Computed properties of In2TeO3 (Pma2)

In2TeO3 was built from Hg2TeO3 (Pma2) by replacing Hg by In.

The geometry is from rVV10 (420 eV cutoff) under symmetry constraints.

Computing times, on virtual CPUs of a shared Intel Xeon (Granite Rapids) server
Method | k-points | One run
rVV10 | 3×6×10 | 3.1 min on 2 CPUs
r2SCAN+rVV10 | 3×6×10 | 5.2 min on 1 CPU
One run is the wall time to compute the 12-atom cell from scratch, at fixed geometry with those k-points, plus any analysis of its bands, orbitals and charges, which differs between methods.

An atom moved by 0.9 Å as the cell relaxed, so its bonds may not be those that it was built with. A machine-learned potential finds that this structure, once disturbed, distorts and gains at least 100 meV per atom. The density of states is a broadened average over interpolated bands, and can be 20% or more from the value at the Fermi level itself. The geometry comes from the rVV10 functional, which tends to make lattice constants too large, by up to about 3%.

Property | rVV10
Formation energy (eV/atom) | −0.945
Volume per atom (Å³) | 21.73
Density of states within 0.4 eV of E_F (states/eV per atom) | 0.05

It has no band gap in rVV10, and the states at the Fermi level are mainly In p and In s.

The crystal is orthorhombic (Pma2). Its primitive cell in fractional coordinates:
a, b, c = 10.968, 6.503, 3.655 Å; α, β, γ = 90°, 90°, 90°
O 0.75 0.63 0.5623
O 0.25 0.37 0.5623
O 0.3839 0.6191 0.0983
O 0.1161 0.6191 0.0983
O 0.8839 0.3809 0.0983
O 0.6161 0.3809 0.0983
Te 0.25 0.657 0.4421
Te 0.75 0.343 0.4421
In 0.0895 0.2349 0.0529
In 0.9105 0.7651 0.0529
In 0.4105 0.2349 0.0529
In 0.5895 0.7651 0.0529